Computed properties of HfZr4C2O3 (R-3m)

This crystal was modelled from HfZr4C2N3 (R-3m; itself made from ZrN by substitution) by replacing N by O.

PBE: plane-wave DFT (VASP), gave the structure
SevenNet-0: machine-learned potential, relaxed for itself

Computing times, on virtual CPUs of a shared server
Method | k-points | One run
PBE (VASP) | 10×10×10 | 5.3 min on 2 CPUs
SevenNet-0 | n/a | under 1 s on 1 CPU
One run is the wall time to compute the 10-atom cell from scratch, at fixed geometry with those k-points, plus any analysis of its bands, orbitals and charges, which differs between methods.

A machine-learned potential finds that this structure, once disturbed, distorts and gains at least 41 meV per atom. The density of states is a broadened average over interpolated bands, and can be 20% or more from the value at the Fermi level itself. The formation energy's elemental references include diamond-cubic C.

The crystal is trigonal (R-3m). Its primitive cell in JSON:
{"lattice_angstrom": [[0.0, 3.2978, 0.0], [0.0, 1.6489, -2.8559], [-13.366, 0.0, -1.904]], "species": ["C", "C", "O", "O", "O", "Zr", "Zr", "Zr", "Zr", "Hf"], "fractional": [[0.0993, 0.8015, 0.2978], [0.9007, 0.1985, 0.7022], [0.3042, 0.3916, 0.9126], [0.6958, 0.6084, 0.0874], [0.5, 0.0, 0.5], [0.401, 0.198, 0.2031], [0.7968, 0.4064, 0.3904], [0.2032, 0.5936, 0.6096], [0.599, 0.802, 0.7969], [0.0, 0.0, 0.0]]}

Formation energy (eV/atom): PBE gives −1.871, SevenNet-0 gives −1.861
Volume per atom (Å³): PBE gives 12.59, SevenNet-0 gives 12.66
Bulk modulus (GPa): SevenNet-0 gives 198
Density of states at E_F (states/eV per atom): PBE gives 0.41

It has no band gap in PBE, and the states at the Fermi level are mainly Zr d and Hf d.

At 0 K, SevenNet-0 finds it unstable, with imaginary vibration in a supercell of 40 atoms (down to 193i cm⁻¹).